Relaxed structures: BiSbTe3

One point defect at a time was put into a sheet of BiSbTe3: Sb vacancy; Bi-on-Sb antisite; Te-on-Bi antisite. The perfect cell has 20 atoms. Its lattice was held, and the atoms relaxed.

A neutral Bi-on-Sb antisite in a sheet of BiSbTe3, 20-atom cell, relaxed in PBE:
20
Lattice="0 -8.7386 0 7.5863 4.3693 0 0 0 20.5071" pbc="T T F"
Te 6.34 -2.185 6.449
Te 2.485 -4.308 6.499
Te 2.485 -0.061 6.499
Te 6.409 2.185 6.478
Bi 5.064 -4.357 8.183
Sb 1.275 -2.185 8.211
Bi 5.064 -0.013 8.183
Bi 1.255 -6.554 8.269
Te 3.794 -2.185 10.247
Te 7.573 0.015 10.277
Te 3.813 2.185 10.276
Te 7.573 4.354 10.277
Sb 6.338 -2.185 12.244
Bi 2.517 -4.373 12.3
Bi 2.517 0.004 12.3
Sb 6.327 2.185 12.348
Te 1.176 -6.554 14.012
Te 5.127 -4.361 13.989
Te 1.19 -2.185 14.04
Te 5.127 -0.008 13.989

A neutral Te-on-Bi antisite in a sheet of BiSbTe3, 20-atom cell, spin-polarized, relaxed in PBE:
20
Lattice="0 -8.7386 0 7.5863 4.3693 0 0 0 20.5071" pbc="T T F"
Te 6.45 -2.151 6.524
Te 2.004 0 6.459
Te 6.45 2.151 6.524
Te 2.484 -4.369 6.6
Te 5.12 0 7.873
Sb 1.276 -6.546 8.336
Bi 5.023 -4.369 8.338
Sb 1.276 -2.193 8.336
Te 3.836 -2.126 10.197
Te 3.836 2.126 10.197
Te 0.022 -4.369 10.285
Te 0.015 0 10.297
Bi 2.54 -4.369 12.162
Sb 6.354 -2.191 12.302
Sb 6.354 2.191 12.302
Bi 2.506 0 12.38
Te 1.213 -6.518 14.002
Te 5.175 -4.369 13.964
Te 1.213 -2.221 14.002
Te 5.128 0 13.993
